Relaxed structures: Re2AlB2

One point defect at a time was put into Re2AlB2: B vacancy; Al vacancy. The perfect cell has 25 atoms. Its lattice was held, and the atoms relaxed.

A neutral B vacancy in Re2AlB2 (Cmmm), 25-atom cell, relaxed in LDA (VASP):
24
Lattice="1.5117 -5.7506 3.0022 -1.5117 -5.7506 -3.0022 6.0467 0 -3.0022" pbc="T T T"
B 3.106 -9.065 -2.998
B 5.964 -9.065 -3.007
Al 1.526 -5.758 -3.003
Al 4.535 -5.831 -3.002
B 4.535 -3.411 -3.002
B 6.042 -2.346 -2.964
Al 6.034 -0.001 -2.997
Re 1.512 -9.887 -1.501
Re 4.536 -9.885 -1.514
Re 0.012 -7.371 -1.512
Re 3.011 -7.371 -1.491
Re 6.069 -7.383 -1.501
Re -0.01 -4.152 -1.504
Re 3.034 -4.152 -1.498
Re 6.046 -4.135 -1.488
Re 1.512 -1.613 -1.501
Re 4.513 -1.632 -1.501
B 3.022 -9.139 -0.003
B 1.492 -8.101 -0.003
B 4.54 -8.097 -0.038
Al 1.497 -5.758 0
Al 4.547 -5.752 -0.006
B 1.513 -3.389 0.003
B 3.043 -2.35 0.003

A neutral Al vacancy in Re2AlB2 (Cmmm), 25-atom cell, relaxed in LDA (VASP):
{"group": "C2/m", "cell": {"a": 6.723, "b": 11.501, "c": 6.751, "beta": 90.32}, "sites": [["Al", "4i", 0.1034, 0.5, 0.8043], ["Al", "4i", 0.1956, 0, 0.6069], ["B", "4g", 0, 0.1981, 0], ["B", "8j", 0.0976, 0.2936, 0.8008], ["B", "8j", 0.1992, 0.2055, 0.599], ["Re", "4h", 0, 0.3627, 0.5], ["Re", "8j", 0.1017, 0.1399, 0.3004], ["Re", "8j", 0.1998, 0.3586, 0.0998]]}
